Relaxed structures: Ti2InN

In Ti2InN, one In atom in 8 was replaced by Mg or Pd. All runs used one cell of 32 atoms, in which the atoms and the lattice relaxed.

Ti2InN (P63/mmc), relaxed in SOGGA11 (VASP):
{"group": "P6_3/mmc", "cell": {"a": 3.114, "c": 14.221}, "sites": [["In", "2c", "1/3", "2/3", 0.25], ["N", "2a", 0, 0, 0], ["Ti", "4f", "1/3", "2/3", 0.5775]]}

Ti2InN (P63/mmc), relaxed in r2SCAN+D3(BJ) (our DFT code):
{"group": "P6_3/mmc", "cell": {"a": 3.052, "c": 13.95}, "sites": [["In", "2d", "1/3", "2/3", 0.75], ["N", "2a", 0, 0, 0], ["Ti", "4f", "1/3", "2/3", 0.0801]]}

Mg substituting for In in Ti2InN (P63/mmc), 1 in 8, relaxed in r2SCAN (our DFT code):
{"group": "P-6m2", "cell": {"a": 6.136, "c": 14.044}, "sites": [["In", "1f", "2/3", "1/3", 0.5], ["In", "3j", 0.0012, 0.5006, 0], ["In", "3k", 0.1668, 0.3336, 0.5], ["Mg", "1a", 0, 0, 0], ["N", "2h", "1/3", "2/3", 0.2497], ["N", "6n", 0.3341, 0.1671, 0.2509], ["Ti", "2g", 0, 0, 0.3299], ["Ti", "2i", "2/3", "1/3", 0.1708], ["Ti", "6n", 0.0001, 0.5, 0.3298], ["Ti", "6n", 0.1656, 0.3313, 0.1723]]}

Mg substituting for In in Ti2InN (P63/mmc), 1 in 8, relaxed in PBEsol (our DFT code):
{"group": "P-6m2", "cell": {"a": 6.103, "c": 13.914}, "sites": [["In", "1f", "2/3", "1/3", 0.5], ["In", "3j", 0.0012, 0.5006, 0], ["In", "3k", 0.1667, 0.3334, 0.5], ["Mg", "1a", 0, 0, 0], ["N", "2h", "1/3", "2/3", 0.2499], ["N", "6n", 0.3341, 0.167, 0.2508], ["Ti", "2g", 0, 0, 0.3294], ["Ti", "2i", "2/3", "1/3", 0.1712], ["Ti", "6n", 0.166, 0.332, 0.1727], ["Ti", "6n", 0.5, 0, 0.3295]]}

Mg substituting for In in Ti2InN (P63/mmc), 1 in 8, relaxed in SOGGA11 (VASP):
{"group": "P-6m2", "cell": {"a": 6.217, "c": 14.263}, "sites": [["In", "1f", "2/3", "1/3", 0.5], ["In", "3j", 0.0012, 0.5006, 0], ["In", "3k", 0.1668, 0.3335, 0.5], ["Mg", "1a", 0, 0, 0], ["N", "2h", "1/3", "2/3", 0.2499], ["N", "6n", 0.334, 0.167, 0.2508], ["Ti", "2g", 0, 0, 0.328], ["Ti", "2i", "2/3", "1/3", 0.1728], ["Ti", "6n", 0, 0.5, 0.3278], ["Ti", "6n", 0.1656, 0.3312, 0.1741]]}

Mg substituting for In in Ti2InN (P63/mmc), 1 in 8, relaxed in r2SCAN+D3(BJ) (our DFT code):
{"group": "P-6m2", "cell": {"a": 6.097, "c": 13.979}, "sites": [["In", "1f", "2/3", "1/3", 0.5], ["In", "3j", 0.0012, 0.5006, 0], ["In", "3k", 0.1668, 0.3335, 0.5], ["Mg", "1a", 0, 0, 0], ["N", "2h", "1/3", "2/3", 0.2496], ["N", "6n", 0.3341, 0.1671, 0.2507], ["Ti", "2g", 0, 0, 0.3304], ["Ti", "2i", "2/3", "1/3", 0.1701], ["Ti", "6n", 0.0001, 0.5001, 0.3303], ["Ti", "6n", 0.1657, 0.3313, 0.1716]]}

Mg substituting for In in Ti2InN (P63/mmc), 1 in 8, relaxed in HSE06 (our DFT code):
{"group": "P-6m2", "cell": {"a": 6.111, "c": 13.977}, "sites": [["In", "1f", "2/3", "1/3", 0.5], ["In", "3j", 0.0013, 0.5007, 0], ["In", "3k", 0.1668, 0.3337, 0.5], ["Mg", "1a", 0, 0, 0], ["N", "2h", "1/3", "2/3", 0.2495], ["N", "6n", 0.3341, 0.167, 0.2508], ["Ti", "2g", 0, 0, 0.3294], ["Ti", "2i", "2/3", "1/3", 0.1714], ["Ti", "6n", 0.0003, 0.5001, 0.3292], ["Ti", "6n", 0.1654, 0.3308, 0.1728]]}

Pd substituting for In in Ti2InN (P63/mmc), 1 in 8, relaxed in r2SCAN (our DFT code):
{"group": "P-6m2", "cell": {"a": 6.135, "c": 13.908}, "sites": [["In", "1f", "2/3", "1/3", 0.5], ["In", "3j", 0.5017, 0.0034, 0], ["In", "3k", 0.1669, 0.3338, 0.5], ["N", "2h", "1/3", "2/3", 0.2471], ["N", "6n", 0.3342, 0.1671, 0.2487], ["Pd", "1a", 0, 0, 0], ["Ti", "2g", 0, 0, 0.3277], ["Ti", "2i", "2/3", "1/3", 0.1713], ["Ti", "6n", 0.0009, 0.5005, 0.3282], ["Ti", "6n", 0.1646, 0.3291, 0.1693]]}

Pd substituting for In in Ti2InN (P63/mmc), 1 in 8, relaxed in PBEsol (our DFT code):
{"group": "P-6m2", "cell": {"a": 6.095, "c": 13.796}, "sites": [["In", "1f", "2/3", "1/3", 0.5], ["In", "3j", 0.5017, 0.0034, 0], ["In", "3k", 0.167, 0.334, 0.5], ["N", "2h", "1/3", "2/3", 0.2472], ["N", "6n", 0.334, 0.167, 0.2488], ["Pd", "1a", 0, 0, 0], ["Ti", "2g", 0, 0, 0.3276], ["Ti", "2i", "2/3", "1/3", 0.1714], ["Ti", "6n", 0.0008, 0.5004, 0.3279], ["Ti", "6n", 0.1646, 0.3291, 0.1694]]}

Pd substituting for In in Ti2InN (P63/mmc), 1 in 8, relaxed in SOGGA11 (VASP):
{"group": "P-6m2", "cell": {"a": 6.207, "c": 14.137}, "sites": [["In", "1f", "2/3", "1/3", 0.5], ["In", "3j", 0.5015, 0.003, 0], ["In", "3k", 0.167, 0.3339, 0.5], ["N", "2h", "1/3", "2/3", 0.2473], ["N", "6n", 0.3339, 0.1669, 0.2487], ["Pd", "1a", 0, 0, 0], ["Ti", "2g", 0, 0, 0.326], ["Ti", "2i", "2/3", "1/3", 0.1727], ["Ti", "6n", 0.0008, 0.5004, 0.3261], ["Ti", "6n", 0.1645, 0.329, 0.1707]]}

Pd substituting for In in Ti2InN (P63/mmc), 1 in 8, relaxed in r2SCAN+D3(BJ) (our DFT code):
{"group": "P-6m2", "cell": {"a": 6.094, "c": 13.85}, "sites": [["In", "1f", "2/3", "1/3", 0.5], ["In", "3j", 0.5017, 0.0034, 0], ["In", "3k", 0.1669, 0.3338, 0.5], ["N", "2h", "1/3", "2/3", 0.2471], ["N", "6n", 0.3343, 0.1671, 0.2487], ["Pd", "1a", 0, 0, 0], ["Ti", "2g", 0, 0, 0.3282], ["Ti", "2i", "2/3", "1/3", 0.1707], ["Ti", "6n", 0.0009, 0.5005, 0.3288], ["Ti", "6n", 0.1646, 0.3293, 0.1686]]}

Pd substituting for In in Ti2InN (P63/mmc), 1 in 8, relaxed in HSE06 (our DFT code):
{"group": "P-6m2", "cell": {"a": 6.113, "c": 13.847}, "sites": [["In", "1f", "2/3", "1/3", 0.5], ["In", "3j", 0.5017, 0.0034, 0], ["In", "3k", 0.1669, 0.3339, 0.5], ["N", "2h", "1/3", "2/3", 0.2471], ["N", "6n", 0.3342, 0.1671, 0.2488], ["Pd", "1a", 0, 0, 0], ["Ti", "2g", 0, 0, 0.3269], ["Ti", "2i", "2/3", "1/3", 0.1722], ["Ti", "6n", 0.0008, 0.5004, 0.3275], ["Ti", "6n", 0.1646, 0.3291, 0.1703]]}
